Relaxed structures: MnCr2S4

In MnCr2S4, one Mn atom in 4 was replaced by Al or In. All runs used one cell of 28 atoms, in which the atoms and the lattice relaxed.

MnCr2S4 (I41/amd), spin-polarized, relaxed in PBE (VASP):
{"group": "I4_1/amd", "origin": 2, "cell": {"a": 7.102, "c": 10.037}, "sites": [["Cr", "8c", 0, 0, 0], ["Mn", "4b", 0, 0.25, 0.375], ["S", "16h", 0, 0.0225, 0.7612]]}

MnCr2S4 (I41/amd), spin-polarized, relaxed in r2SCAN+rVV10 (VASP):
{"group": "I4_1/amd", "origin": 2, "cell": {"a": 7.109, "c": 10.048}, "sites": [["Cr", "8c", 0, 0, 0], ["Mn", "4b", 0, 0.25, 0.375], ["S", "16h", 0, 0.0227, 0.7612]]}

Al substituting for Mn in MnCr2S4 (I41/amd), 1 in 4, spin-polarized, relaxed in PBE (VASP):
{"group": "P-4m2", "cell": {"a": 7.094, "c": 10.017}, "sites": [["Al", "1a", 0, 0, 0], ["Cr", "4j", 0, 0.2488, 0.6242], ["Cr", "4k", 0.2548, 0.5, 0.8773], ["Mn", "1c", 0.5, 0.5, 0.5], ["Mn", "2g", 0, 0.5, 0.2516], ["S", "4j", 0, 0.2283, 0.3862], ["S", "4j", 0, 0.2665, 0.8686], ["S", "4k", 0.2272, 0.5, 0.6381], ["S", "4k", 0.2707, 0.5, 0.1153]]}

In substituting for Mn in MnCr2S4 (I41/amd), 1 in 4, spin-polarized, relaxed in PBE (VASP):
{"group": "P-4m2", "cell": {"a": 7.155, "c": 10.08}, "sites": [["Cr", "4j", 0, 0.2509, 0.6207], ["Cr", "4k", 0.2566, 0.5, 0.8737], ["In", "1a", 0, 0, 0], ["Mn", "1c", 0.5, 0.5, 0.5], ["Mn", "2g", 0, 0.5, 0.2509], ["S", "4j", 0, 0.2257, 0.3838], ["S", "4j", 0, 0.284, 0.8575], ["S", "4k", 0.2276, 0.5, 0.6341], ["S", "4k", 0.2697, 0.5, 0.1133]]}

In substituting for Mn in MnCr2S4 (I41/amd), 1 in 4, spin-polarized, relaxed in r2SCAN+rVV10 (VASP):
{"group": "P-4m2", "cell": {"a": 7.159, "c": 10.077}, "sites": [["Cr", "4j", 0, 0.2503, 0.6213], ["Cr", "4k", 0.2572, 0.5, 0.8743], ["In", "1a", 0, 0, 0], ["Mn", "1c", 0.5, 0.5, 0.5], ["Mn", "2g", 0, 0.5, 0.2515], ["S", "4j", 0, 0.2256, 0.3843], ["S", "4j", 0, 0.2799, 0.8602], ["S", "4k", 0.227, 0.5, 0.6348], ["S", "4k", 0.2693, 0.5, 0.1135]]}
